Computed properties of ZnMoO4 (C2/m)

The starting structure is a guess, made by putting other elements into another crystal's structure, and relaxing or resizing it with learned potentials.

The geometry is from HSE06 (420 eV cutoff) under symmetry constraints. Values from r2SCAN and the machine-learned potential PET-OMat-S follow a separate relaxation.

Computing times, on virtual CPUs of a shared AMD EPYC server
Method | k-points | One run
HSE06 | 4×4×4 | 85 s on 6 CPUs
r2SCAN | 4×4×4 | 1.7 min on 1 CPU
r2SCAN (second run) | 4×4×4 | 68 s on 4 CPUs
DD-PBE0 | 2×2×2 | 69 s on 1 CPU
PET-OMat-S | n/a | under 1 s on 1 CPU
One run is the wall time to compute the 24-atom cell from scratch, at fixed geometry with those k-points, plus any analysis of its bands, orbitals and charges, which differs between methods. One run of DD-PBE0 leaves out the run for its permittivity.

{"space_group": "C2/m (No. 12)", "abc_angstrom": [10.346, 9.366, 7.015], "angles": [90, 106.52, 90], "sites": [["O", "4i", 0.1424, 0, 0.0392], ["O", "4i", 0.202, 0, 0.6479], ["O", "8j", 0.0411, 0.1536, 0.3053], ["O", "8j", 0.1343, 0.3469, 0.0291], ["O", "8j", 0.3607, 0.1443, 0.3936], ["Zn", "4g", 0, 0.182, 0], ["Zn", "4i", 0.2027, 0, 0.3585], ["Mo", "4h", 0, 0.2516, 0.5], ["Mo", "4i", 0.729, 0, 0.0946]]}

Zn has 6 O at 2.03 to 2.22 Å; Mo has 4 O at 1.72 to 1.83 Å.

At 0 K, PBEsol in a DFT program finds a vibration that is very soft or unstable.

Property | Method and value
Formation energy (eV/atom) | HSE06 gives −1.816, r2SCAN gives −1.968
Bulk modulus (GPa) | PET-OMat-S gives 90

A sample of this composition has been made, with a cell that fits P2/c (Mtioui-Sghaier et al., 2015).